Relaxed structures: BaAlGeF

One point defect at a time was put into BaAlGeF: F vacancy; Ba interstitial; Cu interstitial. The perfect cell has 32 atoms. Its lattice was held, and the atoms relaxed.

BaAlGeF (P4/nmm), relaxed in PBEsol:
{"group": "P4/nmm", "origin": 2, "cell": {"a": 4.217, "c": 9.648}, "sites": [["Al", "2a", 0.25, 0.75, 0], ["Ba", "2c", 0.25, 0.25, 0.3411], ["F", "2b", 0.25, 0.75, 0.5], ["Ge", "2c", 0.25, 0.25, 0.8405]]}

BaAlGeF (P4/nmm), relaxed in r2SCAN+rVV10:
{"group": "P4/nmm", "origin": 2, "cell": {"a": 4.221, "c": 9.776}, "sites": [["Al", "2a", 0.25, 0.75, 0], ["Ba", "2c", 0.25, 0.25, 0.3413], ["F", "2b", 0.25, 0.75, 0.5], ["Ge", "2c", 0.25, 0.25, 0.8441]]}

A neutral F vacancy in BaAlGeF (P4/nmm), 32-atom cell, relaxed in r2SCAN:
{"group": "I-4m2", "cell": {"a": 8.469, "c": 19.719}, "sites": [["Al", "2c", 0, 0.5, 0.25], ["Al", "2d", 0, 0.5, 0.75], ["Al", "4e", 0, 0, 0.2496], ["Al", "8h", 0.2491, 0.2509, 0.75], ["Ba", "8i", 0, 0.2534, 0.5783], ["Ba", "8i", 0, 0.2608, 0.0877], ["F", "2b", 0, 0, 0.5], ["F", "4f", 0, 0.5, 0.003], ["F", "8g", 0.2366, 0.2366, 0], ["Ge", "8i", 0, 0.2478, 0.3268], ["Ge", "8i", 0, 0.2496, 0.8278]]}

A neutral F vacancy in BaAlGeF (P4/nmm), 32-atom cell, relaxed in PBEsol:
{"group": "I-4m2", "cell": {"a": 8.435, "c": 19.296}, "sites": [["Al", "2c", 0, 0.5, 0.25], ["Al", "2d", 0, 0.5, 0.75], ["Al", "4e", 0, 0, 0.2494], ["Al", "8h", 0.249, 0.251, 0.75], ["Ba", "8i", 0, 0.2534, 0.5784], ["Ba", "8i", 0, 0.2608, 0.088], ["F", "2b", 0, 0, 0.5], ["F", "4f", 0, 0.5, 0.0031], ["F", "8g", 0.2368, 0.2368, 0], ["Ge", "8i", 0, 0.2475, 0.3292], ["Ge", "8i", 0, 0.2496, 0.8303]]}

A neutral F vacancy in BaAlGeF (P4/nmm), 32-atom cell, relaxed in r2SCAN+rVV10:
{"group": "I-4m2", "cell": {"a": 8.441, "c": 19.552}, "sites": [["Al", "2c", 0, 0.5, 0.25], ["Al", "2d", 0, 0.5, 0.75], ["Al", "4e", 0, 0, 0.2497], ["Al", "8h", 0.2492, 0.2508, 0.75], ["Ba", "8i", 0, 0.2531, 0.5785], ["Ba", "8i", 0, 0.2602, 0.0873], ["F", "2b", 0, 0, 0.5], ["F", "4f", 0, 0.5, 0.0028], ["F", "8g", 0.2373, 0.2373, 0], ["Ge", "8i", 0, 0.2479, 0.3276], ["Ge", "8i", 0, 0.2495, 0.8285]]}

A neutral Ba interstitial in BaAlGeF (P4/nmm), 32-atom cell, relaxed in r2SCAN:
{"group": "I4mm", "cell": {"a": 8.469, "c": 19.719}, "sites": [["Al", "8d", 0, 0.2476, 0.4909], ["Al", "8d", 0, 0.2669, 0.992], ["Ba", "2a", 0, 0, 0.1034], ["Ba", "2a", 0, 0, 0.2603], ["Ba", "2a", 0, 0, 0.6615], ["Ba", "4b", 0, 0.5, 0.1636], ["Ba", "8c", 0.2304, 0.2304, 0.8316], ["F", "8d", 0, 0.2427, 0.7438], ["F", "8d", 0, 0.2861, 0.2567], ["Ge", "2a", 0, 0, 0.4158], ["Ge", "2a", 0, 0, 0.9256], ["Ge", "4b", 0, 0.5, 0.413], ["Ge", "8c", 0.2446, 0.2446, 0.5678]]}

A neutral Ba interstitial in BaAlGeF (P4/nmm), 32-atom cell, relaxed in PBEsol:
{"group": "I4mm", "cell": {"a": 8.435, "c": 19.296}, "sites": [["Al", "8d", 0, 0.2477, 0.4911], ["Al", "8d", 0, 0.2679, 0.9918], ["Ba", "2a", 0, 0, 0.1017], ["Ba", "2a", 0, 0, 0.2589], ["Ba", "2a", 0, 0, 0.6614], ["Ba", "4b", 0, 0.5, 0.1635], ["Ba", "8c", 0.2311, 0.2311, 0.8318], ["F", "8d", 0, 0.2429, 0.7437], ["F", "8d", 0, 0.2857, 0.257], ["Ge", "2a", 0, 0, 0.4145], ["Ge", "2a", 0, 0, 0.9238], ["Ge", "4b", 0, 0.5, 0.4102], ["Ge", "8c", 0.2451, 0.2451, 0.5703]]}

A neutral Ba interstitial in BaAlGeF (P4/nmm), 32-atom cell, relaxed in r2SCAN+rVV10:
{"group": "I4mm", "cell": {"a": 8.441, "c": 19.552}, "sites": [["Al", "8d", 0, 0.248, 0.4912], ["Al", "8d", 0, 0.2667, 0.992], ["Ba", "2a", 0, 0, 0.1042], ["Ba", "2a", 0, 0, 0.261], ["Ba", "2a", 0, 0, 0.6612], ["Ba", "4b", 0, 0.5, 0.1629], ["Ba", "8c", 0.2306, 0.2306, 0.8313], ["F", "8d", 0, 0.2429, 0.7435], ["F", "8d", 0, 0.2865, 0.2564], ["Ge", "2a", 0, 0, 0.4161], ["Ge", "2a", 0, 0, 0.9251], ["Ge", "4b", 0, 0.5, 0.4123], ["Ge", "8c", 0.2448, 0.2448, 0.5687]]}

A neutral Cu interstitial in BaAlGeF (P4/nmm), 32-atom cell, spin-polarized, relaxed in r2SCAN:
33
Lattice="0 8.4686 0 -8.4686 0 0 4.2343 4.2343 9.8593" pbc="T T T"
Al -6.471 2.144 0.043
Al -2.126 2.144 0.043
Al -4.298 8.104 0.289
Ge -0.064 2.111 1.547
Ge -0.064 6.339 1.484
Ge -4.298 2.058 1.586
Ge -4.298 6.095 1.617
Ba -6.402 4.148 3.333
Ba -2.195 4.148 3.333
Ba -6.386 8.459 3.306
Ba -2.211 8.459 3.306
F -6.346 6.322 4.826
F -2.251 6.322 4.826
F -0.064 8.557 4.795
F -4.298 4.176 4.942
F -0.064 4.172 4.856
F -4.298 8.435 4.918
F -2.192 10.541 4.936
F 2.064 10.541 4.936
Ba -0.064 6.403 6.127
Ba -4.298 6.302 6.475
Ba -4.298 10.546 6.497
Ba -0.064 10.589 6.5
Ge -2.174 8.426 8.292
Ge 2.045 8.426 8.292
Ge -2.106 4.218 8.36
Ge 1.977 4.218 8.36
Cu -0.064 5.753 8.922
Al 4.17 4.255 9.835
Al -0.064 8.332 9.811
Al 4.17 8.447 9.823
Al -2.169 10.497 9.841
Al 2.041 10.497 9.841

A neutral Cu interstitial in BaAlGeF (P4/nmm), 32-atom cell, spin-polarized, relaxed in PBEsol:
33
Lattice="0 8.435 0 -8.435 0 0 4.2175 4.2175 9.6478" pbc="T T T"
Al -6.46 2.142 0.055
Al -2.103 2.142 0.055
Al -4.281 8.084 0.296
Ge -0.064 6.304 1.503
Ge -4.281 2.054 1.601
Ge -0.064 2.098 1.575
Ge -4.281 6.067 1.631
Ba -6.356 8.424 3.227
Ba -2.206 8.424 3.227
Ba -6.375 4.123 3.262
Ba -2.188 4.123 3.262
F -6.311 6.293 4.711
F -2.252 6.293 4.711
F -0.064 8.527 4.681
F -0.064 4.14 4.751
F -4.281 4.156 4.846
F -4.281 8.401 4.814
F -2.185 10.493 4.835
F 2.057 10.493 4.835
Ba -0.064 6.373 5.96
Ba -4.281 6.278 6.345
Ba -4.281 10.503 6.368
Ba -0.064 10.535 6.367
Ge -2.084 4.217 8.139
Ge 1.956 4.217 8.139
Ge -2.164 8.383 8.058
Ge 2.036 8.383 8.058
Cu -0.064 5.781 8.736
Al 4.154 4.232 9.64
Al -0.064 8.311 9.593
Al 4.154 8.41 9.604
Al -2.157 10.453 9.619
Al 2.029 10.453 9.619

A neutral Cu interstitial in BaAlGeF (P4/nmm), 32-atom cell, spin-polarized, relaxed in r2SCAN+rVV10:
33
Lattice="0 8.4414 0 -8.4414 0 0 4.2207 4.2207 9.7761" pbc="T T T"
Al -6.453 2.136 0.046
Al -2.116 2.136 0.046
Al -4.285 8.083 0.281
Ge -0.064 6.314 1.489
Ge -4.285 2.05 1.585
Ge -0.064 2.1 1.552
Ge -4.285 6.08 1.617
Ba -6.381 4.132 3.304
Ba -2.188 4.132 3.304
Ba -6.364 8.431 3.277
Ba -2.206 8.431 3.277
F -0.064 4.154 4.816
F -6.32 6.299 4.783
F -2.25 6.299 4.783
F -0.064 8.537 4.752
F -4.285 4.161 4.9
F -4.285 8.407 4.88
F -2.185 10.505 4.896
F 2.057 10.505 4.896
Ba -0.064 6.384 6.066
Ba -4.285 6.28 6.426
Ba -4.285 10.512 6.447
Ba -0.064 10.554 6.449
Ge -2.166 8.398 8.207
Ge 2.038 8.398 8.207
Ge -2.099 4.208 8.274
Ge 1.971 4.208 8.274
Cu -0.064 5.749 8.839
Al -0.064 8.309 9.729
Al 4.157 8.417 9.74
Al 4.157 4.238 9.754
Al -2.162 10.464 9.758
Al 2.034 10.464 9.758
